Computed properties of LiTaPt2 (P4/mmm)

This crystal was built from MgNbPt2 (P4/mmm) by replacing Mg by Li, then replacing Nb by Ta.

We optimised the atoms and lattice with plane-wave PBEsol in VASP, keeping the symmetry. We then ran the hybrid HSE06 (VASP) on the result. For comparison we relaxed it with the machine-learned potential MACE-MPA-0 and r2SCAN (GPAW).

Computing times, on virtual CPUs of a shared Intel Xeon server
Method | k-points | One run
PBEsol (VASP) | 13×13×6 | not given
r2SCAN (GPAW) | 13×13×6 | 2 min on 2 CPUs
TM (VASP) | 13×13×6 | not given
HSE06 (VASP) | 12×12×6 | not given
MACE-MPA-0 | n/a | under 1 s on 1 CPU
One run is the wall time to compute the 4-atom cell from scratch, at fixed geometry with those k-points, plus any analysis of its bands, orbitals and charges, which differs between methods. HSE06 (VASP) takes its exact exchange from every second k-point along each axis.

The Fermi velocity is from interpolated bands, which at times puts it 10 to 20% too low. HSE06 tends to make a metal's bands too wide and its moments too large, so a GGA is often nearer to measurement. The density of states is a broadened average over interpolated bands, and can be 20% or more from the value at the Fermi level itself.

{"space_group": "P4/mmm (No. 123)", "abc_angstrom": [2.869, 2.869, 6.916], "angles": [90, 90, 90], "sites": [["Li", "1a", 0, 0, 0], ["Ta", "1b", 0, 0, 0.5], ["Pt", "2h", 0.5, 0.5, 0.2289]]}

At 0 K, PBEsol finds no imaginary vibration at the zone centre.

Property | PBEsol | HSE06 | MACE-MPA-0 | r2SCAN
Formation energy (eV/atom) | −0.635 | n/a | −0.672 | n/a
Volume per atom (Å³) | 14.23 | n/a | 15.04 | 14.62
Bulk modulus (GPa) | 149 | n/a | 121 | 142
Density of states at E_F (states/eV per atom) | 0.54 | 0.37 | n/a | 0.53
Shear modulus (GPa) | 86 | n/a | 63 | 76
Debye temperature from elasticity (K) | 309 | n/a | 266 | 292
Highest phonon at Γ (cm⁻¹) | 472 | n/a | 415 | n/a
Mean Fermi velocity (10⁵ m/s) | 5.9 | 8.7 | n/a | 5.8

It has no band gap in PBEsol, and the states at the Fermi level are mainly Ta d and Pt d. It has none in HSE06 either. With 18×18×7 k-points in place of 13×13×6, PBEsol gives a mean Fermi velocity of 6.4 × 10⁵ m/s.